Relaxed structures: HfZr3Au6In6

The amount of Sn in HfZr3Au6In6 was varied, by putting it in place of one In atom (next to 4 Au, 2 Hf, 4 In and 2 Zr) in cells of 32 and 16 atoms. In each cell the atoms and the lattice relaxed.

Sn substituting for In (next to 4 Au, 2 Hf, 4 In and 2 Zr) in HfZr3Au6In6 (I-42m), 8.33% Sn, relaxed in PBE:
32
Lattice="-0.0008 -8.5902 0 8.5829 0.0008 0 -4.2914 -0.0004 8.8969" pbc="T T T"
Hf 0.034 -8.552 0.001
Zr 4.255 -8.551 0.001
Sn 2.145 -6.442 0.004
In 6.437 -6.442 0.003
Zr 0.035 -4.334 0.001
Hf 4.256 -4.333 0.001
Au 4.31 -2.179 2.239
Au -0.019 -2.115 2.239
In 6.428 -8.578 2.263
Au 0.001 -6.474 2.333
Au 4.29 -6.411 2.333
In 2.14 -4.261 2.306
In 6.445 -4.306 2.263
In 2.151 -0.034 2.306
Zr 0 -4.273 4.439
Au 6.437 -2.147 4.4
Zr 4.291 -0.022 4.439
Au -2.146 -6.443 4.459
Au 2.145 -6.442 4.47
Zr 4.291 -4.271 4.456
Au 2.146 -2.147 4.47
Zr 0 -0.023 4.456
In 0.028 -6.448 6.588
In 4.262 -6.437 6.588
Au -2.118 -4.291 6.571
Au 2.116 -4.277 6.65
In 4.301 -2.153 6.636
In -0.01 -2.142 6.636
Au -2.174 -0.005 6.571
Au 2.175 -0.017 6.65
In -2.146 -2.148 8.891
In 2.146 -2.147 8.893

Sn substituting for In (next to 4 Au, 2 Hf, 4 In and 2 Zr) in HfZr3Au6In6 (I-42m), 16.7% Sn, relaxed in PBE:
{"group": "I222", "cell": {"a": 6.057, "b": 6.06, "c": 17.881}, "sites": [["Au", "4j", 0, 0.5, 0.2512], ["Au", "8k", 0.2446, 0.249, 0.3705], ["Hf", "2c", 0, 0, 0.5], ["In", "2d", 0, 0.5, 0], ["In", "8k", 0.2447, 0.2541, 0.1288], ["Sn", "2b", 0, 0.5, 0.5], ["Zr", "2a", 0, 0, 0], ["Zr", "4i", 0, 0, 0.2495]]}
